Relaxed structures: KLiZn3O4

In KLiZn3O4, every Zn atom was replaced by Mg, Cu or Cd. Each began in the structure of KLiZn3O4, and the atoms and the lattice relaxed within its symmetry.

KLiZn3O4 (Cm), relaxed in HSE06 (VASP) (doubtful: the result may have an error that comes from the set-up or the analysis):
{"group": "Cm", "cell": {"a": 11.588, "b": 3.333, "c": 8.155, "beta": 134.45}, "sites": [["K", "2a", 0.0018, 0, 0.9978], ["Li", "2a", 0.3148, 0.5, 0.1858], ["O", "2a", 0.089, 0.5, 0.8129], ["O", "2a", 0.2252, 0, 0.6294], ["O", "2a", 0.2569, 0.5, 0.3605], ["O", "2a", 0.3925, 0, 0.1717], ["Zn", "2a", 0.1189, 0.5, 0.4382], ["Zn", "2a", 0.1941, 0, 0.8385], ["Zn", "2a", 0.3624, 0, 0.5323]]}

KLiCd3O4 (Cm), relaxed in HSE06 (VASP) (doubtful: the result may have an error that comes from the set-up or the analysis):
{"group": "Cm", "cell": {"a": 11.891, "b": 3.627, "c": 8.666, "beta": 132.43}, "sites": [["Cd", "2a", 0.1294, 0, 0.7658], ["Cd", "2a", 0.1438, 0.5, 0.426], ["Cd", "2a", 0.3229, 0.5, 0.2017], ["K", "2a", 0.4497, 0.5, 0.9412], ["Li", "2a", 0.385, 0, 0.5982], ["O", "2a", 0.0952, 0.5, 0.8759], ["O", "2a", 0.2245, 0, 0.6228], ["O", "2a", 0.3556, 0.5, 0.4777], ["O", "2a", 0.4054, 0, 0.1469]]}

KLiCd3O4 (Cm), relaxed in PBEsol (VASP) (doubtful: the result may have an error that comes from the set-up or the analysis):
{"group": "Cm", "cell": {"a": 11.804, "b": 3.606, "c": 8.624, "beta": 132.52}, "sites": [["Cd", "2a", 0.1326, 0, 0.7696], ["Cd", "2a", 0.1408, 0.5, 0.4237], ["Cd", "2a", 0.3231, 0.5, 0.2038], ["K", "2a", 0.451, 0.5, 0.9419], ["Li", "2a", 0.3849, 0, 0.5961], ["O", "2a", 0.0941, 0.5, 0.8777], ["O", "2a", 0.2265, 0, 0.6242], ["O", "2a", 0.3567, 0.5, 0.48], ["O", "2a", 0.4018, 0, 0.139]]}

KLiCd3O4 (Cm), relaxed in r2SCAN (VASP) (doubtful: the result may have an error that comes from the set-up or the analysis):
{"group": "Cm", "cell": {"a": 11.853, "b": 3.617, "c": 8.65, "beta": 132.61}, "sites": [["Cd", "2a", 0.1329, 0, 0.7698], ["Cd", "2a", 0.1413, 0.5, 0.4226], ["Cd", "2a", 0.323, 0.5, 0.2038], ["K", "2a", 0.4506, 0.5, 0.9409], ["Li", "2a", 0.3852, 0, 0.5985], ["O", "2a", 0.0936, 0.5, 0.8773], ["O", "2a", 0.2258, 0, 0.6227], ["O", "2a", 0.3575, 0.5, 0.4813], ["O", "2a", 0.4016, 0, 0.1391]]}

KLiCd3O4 (Cm), held on the lattice of KLiZn3O4, relaxed in HSE06 (VASP) (doubtful: the result may have an error that comes from the set-up or the analysis):
{"group": "Cm", "cell": {"a": 11.588, "b": 3.333, "c": 8.156, "beta": 134.45}, "sites": [["Cd", "2a", 0.12, 0.5, 0.4508], ["Cd", "2a", 0.2228, 0, 0.8616], ["Cd", "2a", 0.3686, 0, 0.4965], ["K", "2a", 0.0078, 0, 0.976], ["Li", "2a", 0.2802, 0.5, 0.1604], ["O", "2a", 0.0974, 0.5, 0.8343], ["O", "2a", 0.2068, 0.5, 0.2935], ["O", "2a", 0.2774, 0, 0.6708], ["O", "2a", 0.3744, 0, 0.2233]]}

KLiCd3O4 (Cm), held on the lattice of KLiZn3O4, relaxed in PBEsol (VASP) (doubtful: the result may have an error that comes from the set-up or the analysis):
{"group": "Cm", "cell": {"a": 11.534, "b": 3.314, "c": 8.111, "beta": 134.53}, "sites": [["Cd", "2a", 0.1227, 0.5, 0.4522], ["Cd", "2a", 0.2057, 0, 0.8408], ["Cd", "2a", 0.3737, 0, 0.4963], ["K", "2a", 0.0046, 0, 0.9866], ["Li", "2a", 0.2856, 0.5, 0.1612], ["O", "2a", 0.0934, 0.5, 0.8453], ["O", "2a", 0.2118, 0.5, 0.2959], ["O", "2a", 0.2825, 0, 0.6758], ["O", "2a", 0.3756, 0, 0.213]]}

KLiCd3O4 (Cm), held on the lattice of KLiZn3O4, relaxed in r2SCAN (VASP) (doubtful: the result may have an error that comes from the set-up or the analysis):
{"group": "Cm", "cell": {"a": 11.525, "b": 3.321, "c": 8.101, "beta": 134.44}, "sites": [["Cd", "2a", 0.1222, 0.5, 0.4517], ["Cd", "2a", 0.209, 0, 0.8448], ["Cd", "2a", 0.3729, 0, 0.4967], ["K", "2a", 0.0046, 0, 0.985], ["Li", "2a", 0.2843, 0.5, 0.1606], ["O", "2a", 0.0948, 0.5, 0.8441], ["O", "2a", 0.211, 0.5, 0.2952], ["O", "2a", 0.2814, 0, 0.6741], ["O", "2a", 0.3752, 0, 0.2149]]}
